Relaxed structures from a DFT study of Zn on Pb's site in PbTiO3 (P4mm)

They can include metastable forms and reference structures, such as a clean host or a free molecule. Learned potentials proposed many of the starting structures, and made any amorphous part.

A periodic cell (O36Pb11Ti12Zn, charge +2), relaxed in DD-RSH-CAM:
60
Lattice="7.6846 -3.8423 4.4826 3.8423 7.6846 -4.4826 -3.8423 7.6846 4.4826" pbc="T T T"
O 3.809 5.877 -2.879
Ti 5.713 5.71 -2.371
O 2.077 2.009 -0.666
O 5.671 5.75 -0.661
O 1.913 5.722 -0.608
O 1.879 9.652 -0.584
Pb -0.001 3.935 0.039
Pb 7.544 3.809 0.128
Pb 3.88 3.856 0.063
Pb -0.018 7.728 0.138
Pb 3.835 7.753 0.145
Pb 7.589 7.763 0.144
Pb -0.041 11.609 0.115
Pb 3.821 11.594 0.117
Zn 10.873 3.741 0.274
O 0.719 0.883 1.443
O 0.002 5.766 1.625
O 0.004 9.631 1.639
O 1.894 0.088 1.671
O 3.927 1.914 1.744
O 7.703 1.953 1.673
O 1.815 3.803 1.723
O 5.757 3.863 1.713
O 3.787 5.753 1.684
O 1.906 7.712 1.687
O 5.71 7.737 1.713
O 3.847 9.687 1.716
O 1.86 11.564 1.677
O 5.813 -0.017 1.756
O 9.544 3.935 1.757
O 7.564 5.836 1.764
Ti 1.895 5.8 2.118
Ti 1.917 9.618 2.117
Ti 5.788 9.697 2.107
Ti 5.823 1.914 2.182
Ti 9.607 1.933 2.167
Ti 2.14 2.029 2.172
Ti 5.643 5.79 2.182
Ti 9.319 5.787 2.198
O -1.869 5.754 3.812
O 1.867 5.835 3.828
O 1.898 9.655 3.834
O 5.96 9.943 3.821
O 6.042 -2.223 3.89
O 1.984 1.898 3.889
O 5.85 1.874 3.895
O 5.665 5.789 3.887
Pb 3.91 3.894 4.616
Pb 0.073 7.634 4.551
Pb 3.826 7.653 4.652
O 5.904 -0.132 6.145
O 3.868 1.87 6.121
O 1.939 3.883 6.072
O 3.849 5.78 6.135
O 5.77 3.841 6.17
O -0.044 5.832 6.213
O 5.765 7.742 6.152
Ti 5.784 1.939 6.599
Ti 5.811 5.782 6.628
Ti 1.994 5.72 6.673

A periodic cell (O36Pb11Ti12Zn), relaxed in DD-RSH-CAM:
60
Lattice="7.6846 -3.8423 4.4826 3.8423 7.6846 -4.4826 -3.8423 7.6846 4.4826" pbc="T T T"
Zn 3.839 7.683 -3.417
O 3.84 5.776 -2.815
Ti 5.806 5.729 -2.364
O 1.895 5.741 -0.654
O 5.793 5.744 -0.659
O 1.901 9.633 -0.656
O 1.942 1.933 -0.628
Pb -0.016 3.794 0.114
Pb 7.755 3.84 0.108
Pb 3.868 3.856 0.1
Pb -0.017 7.69 0.136
Pb 7.68 7.708 0.122
Pb 3.859 11.522 0.127
Pb -0.014 11.58 0.122
Pb 3.851 7.701 0.172
O 3.842 1.916 1.644
O 1.917 3.843 1.649
O 5.759 3.841 1.644
O 3.841 5.766 1.635
O 1.926 7.688 1.65
O 1.906 -0.001 1.66
O 5.766 -0.002 1.659
O -0.001 1.905 1.661
O 7.686 1.923 1.657
O 9.617 3.843 1.664
O -0.004 5.765 1.665
O 7.687 5.757 1.661
O 5.761 7.688 1.651
O -0.004 9.602 1.671
O 3.843 9.606 1.655
O 1.914 11.529 1.666
Ti 5.763 1.92 2.105
Ti 9.567 1.881 2.126
Ti 1.96 1.962 2.1
Ti 1.907 5.764 2.102
Ti 5.759 5.753 2.105
Ti 9.567 5.805 2.123
Ti 1.91 9.604 2.12
Ti 5.779 9.62 2.149
O 5.754 -1.897 3.848
O 5.756 1.926 3.809
O 1.957 1.952 3.805
O 1.932 5.762 3.807
O 5.754 5.755 3.809
O 1.923 9.599 3.824
O 5.755 9.59 3.845
O -1.898 5.75 3.852
Pb 3.846 3.846 4.632
Pb -0.047 7.674 4.594
Pb 3.822 7.66 4.601
O 0.003 5.764 6.148
O 5.764 0.004 6.151
O 3.845 1.914 6.155
O 1.915 3.846 6.155
O 5.767 3.843 6.159
O 3.845 5.771 6.157
O 5.764 7.683 6.157
Ti 5.762 1.936 6.636
Ti 1.941 5.764 6.633
Ti 5.763 5.75 6.64

A periodic cell (O36Pb11Ti12Zn, charge -2), relaxed in DD-RSH-CAM:
60
Lattice="7.6846 -3.8423 4.4826 3.8423 7.6846 -4.4826 -3.8423 7.6846 4.4826" pbc="T T T"
O 3.846 5.676 -2.67
Ti 5.738 5.796 -2.324
O 2.05 2.057 -0.659
O 1.904 5.719 -0.621
O 5.812 5.751 -0.614
O 1.905 9.643 -0.614
Pb 3.83 3.82 0.106
Pb -0.008 7.687 0.116
Pb 3.845 7.688 0.141
Pb 7.695 7.674 0.112
Pb 3.831 11.54 0.108
Pb -0.007 3.761 0.151
Pb 7.769 3.847 0.167
Pb 0.002 11.608 0.155
O 5.728 0 1.643
O 3.852 1.949 1.647
O 1.941 3.846 1.644
O -0.002 5.744 1.628
O 1.908 7.682 1.636
O 5.748 7.686 1.64
O -0.001 9.621 1.635
O 3.837 9.578 1.649
O 7.676 1.884 1.653
O 5.795 3.846 1.669
O 3.845 5.776 1.652
O 7.685 5.791 1.662
O 1.943 11.523 1.668
O 2.011 0.003 1.803
O 0 2.004 1.803
O 9.514 3.842 1.816
Ti 1.893 1.893 2.148
Ti 5.763 1.922 2.106
Ti 1.917 5.745 2.092
Ti 5.779 5.762 2.102
Ti 1.919 9.62 2.1
Ti 5.759 9.602 2.139
Ti 9.639 1.95 2.153
Ti 9.64 5.737 2.158
O 5.64 -1.809 3.828
O 5.764 1.918 3.812
O -1.791 5.634 3.824
O 1.902 5.738 3.795
O 5.774 5.771 3.808
O 5.651 9.483 3.83
O 1.917 9.609 3.806
O 1.957 1.955 3.853
Pb -0.079 7.682 4.645
Pb 3.85 7.701 4.606
Pb 3.828 3.84 4.678
O 5.747 0.004 6.126
O 5.801 3.845 6.133
O 0 5.743 6.122
O 3.834 5.786 6.144
O 5.743 7.681 6.117
O 3.841 1.899 6.157
O 1.894 3.838 6.161
Ti 5.77 1.901 6.616
Ti 1.897 5.771 6.619
Ti 5.767 5.783 6.615
Zn 3.857 3.846 8.829

A periodic cell (O36Pb11Ti12Zn, charge +1, net moment 1 μB), relaxed in DD-RSH-CAM:
60
Lattice="7.6846 -3.8423 4.4826 3.8423 7.6846 -4.4826 -3.8423 7.6846 4.4826" pbc="T T T"
Zn 3.834 7.68 -3.428
O 3.84 5.776 -2.809
Ti 5.802 5.731 -2.357
O 5.806 5.729 -0.653
O 1.933 1.949 -0.63
O 1.875 5.709 -0.647
O 1.887 9.669 -0.649
Pb -0.011 3.807 0.139
Pb 3.881 3.841 0.119
Pb 7.773 3.845 0.11
Pb -0.025 7.691 0.14
Pb 7.684 7.698 0.134
Pb 3.868 11.534 0.145
Pb 3.84 7.699 0.182
Pb -0.021 11.566 0.16
O 5.762 -0.003 1.635
O 3.841 1.907 1.63
O 7.689 1.925 1.635
O 1.909 3.841 1.642
O 3.839 5.761 1.624
O 7.69 5.755 1.638
O 1.919 7.687 1.649
O 5.764 7.689 1.627
O 3.844 9.612 1.643
O 1.898 -0.002 1.663
O -0.005 1.904 1.664
O 5.761 3.839 1.655
O 9.622 3.842 1.679
O -0.008 5.753 1.654
O -0.004 9.613 1.661
O 1.911 11.53 1.657
Ti 5.768 1.912 2.095
Ti 9.568 1.877 2.132
Ti 1.956 1.961 2.102
Ti 1.905 5.76 2.099
Ti 5.766 5.755 2.096
Ti 9.571 5.808 2.128
Ti 1.907 9.606 2.119
Ti 5.786 9.616 2.132
O 5.759 -1.878 3.833
O 5.769 1.892 3.801
O 1.967 1.967 3.808
O 1.939 5.745 3.804
O 5.775 5.784 3.8
O 1.929 9.612 3.822
O 5.77 9.573 3.831
O -1.906 5.729 3.851
Pb 3.853 3.845 4.63
Pb -0.067 7.671 4.592
Pb 3.821 7.663 4.608
O 5.766 0.004 6.133
O 3.852 1.912 6.134
O 0.003 5.769 6.133
O 3.851 5.77 6.139
O 5.768 7.682 6.139
O 1.92 3.846 6.152
O 5.771 3.843 6.171
Ti 5.76 1.934 6.633
Ti 1.945 5.774 6.614
Ti 5.759 5.754 6.634
